Orthorhombic FeCoNi from first principles

The starting structure is that of Fe (P6_3/mmc), with 1/3 of the Fe replaced by Co and 1/3 of the Fe replaced by Ni in one ordered arrangement.

How was it computed?
PBEsol: plane-wave DFT (VASP), gave the structure
MACE-MPA-0: machine-learned potential, relaxed for itself

Computing times, on virtual CPUs of a shared server
Method | k-points | One run
PBEsol (VASP) | 15×10×15 | 3.6 min on 12 CPUs
MACE-MPA-0 | n/a | under 1 s on 1 CPU
One run is the wall time to compute the 6-atom cell from scratch, at fixed geometry with those k-points, plus any analysis of its bands, orbitals and charges, which differs between methods.

The density of states is a broadened average over interpolated bands, and can be 20% or more from the value at the Fermi level itself. The spins were started parallel, and another order may lie lower.

Where are the atoms?
The crystal is orthorhombic (Amm2). Its primitive cell in extended XYZ format, in Å:
6
Lattice="-2.451 0 0 0 -4.0438 0 1.2255 0 6.4387" pbc="T T T"
Fe 0 0 2.839
Fe -1.225 -2.022 3.615
Co -1.225 0 5.001
Co -1.225 0 0.695
Ni 0 -2.022 5.734
Ni 0 -2.022 1.431

What does the calculation predict?
Formation energy (eV/atom): PBEsol gives 0.034, MACE-MPA-0 gives 0.024
Spin moment per atom (μB): PBEsol gives 1.56
Volume per atom (Å³): PBEsol gives 10.64, MACE-MPA-0 gives 11.37
Bulk modulus (GPa): MACE-MPA-0 gives 177
Density of states at E_F (states/eV per atom): PBEsol gives 0.93

It has no band gap in PBEsol, and the states at the Fermi level are mainly Fe d, Co d and Ni d.

What has been measured?
A sample of this composition has been made, with a cell that fits Fm-3m (quoted by Samolyuk et al., 2018).

What is known of its stability?
At 0 K, MACE-MPA-0 finds no imaginary vibration in a supercell of 48 atoms. In PBEsol it is unstable against its elements.